Relaxed structures: LiNbO3

Biaxial strain was applied to LiNbO3 in the (11-20) plane. Positive strain is tensile. The atoms and the rest of the lattice relaxed, so that the only stress is the imposed one.

LiNbO3 (R-3c), -1% biaxial strain in the (11-20) plane, relaxed in PBE (VASP):
{"group": "C2/c", "cell": {"a": 8.954, "b": 5.253, "c": 5.44, "beta": 123.27}, "sites": [["Li", "4e", 0, 0.2494, 0.75], ["Nb", "4d", 0.25, 0.25, 0.5], ["O", "4e", 0, 0.1275, 0.25], ["O", "8f", 0.189, 0.4405, 0.7496]]}

LiNbO3 (R-3c), -2% biaxial strain in the (11-20) plane, relaxed in PBE (VASP):
{"group": "C2/c", "cell": {"a": 8.864, "b": 5.285, "c": 5.385, "beta": 123.27}, "sites": [["Li", "4e", 0, 0.2485, 0.75], ["Nb", "4d", 0.25, 0.25, 0.5], ["O", "4e", 0, 0.1244, 0.25], ["O", "8f", 0.1879, 0.4405, 0.7496]]}

LiNbO3 (R-3c), -3% biaxial strain in the (11-20) plane, relaxed in PBE (VASP):
{"group": "C2/c", "cell": {"a": 8.774, "b": 5.317, "c": 5.33, "beta": 123.27}, "sites": [["Li", "4e", 0, 0.2475, 0.75], ["Nb", "4d", 0.25, 0.25, 0.5], ["O", "4e", 0, 0.1213, 0.25], ["O", "8f", 0.1868, 0.4404, 0.7497]]}

LiNbO3 (R-3c), -3% biaxial strain in the (11-20) plane, other dimensions held, relaxed in PBE (VASP):
{"group": "C2/c", "cell": {"a": 8.774, "b": 5.222, "c": 5.33, "beta": 123.27}, "sites": [["Li", "4e", 0, 0.248, 0.75], ["Nb", "4d", 0.25, 0.25, 0.5], ["O", "4e", 0, 0.1193, 0.25], ["O", "8f", 0.1855, 0.4377, 0.7502]]}
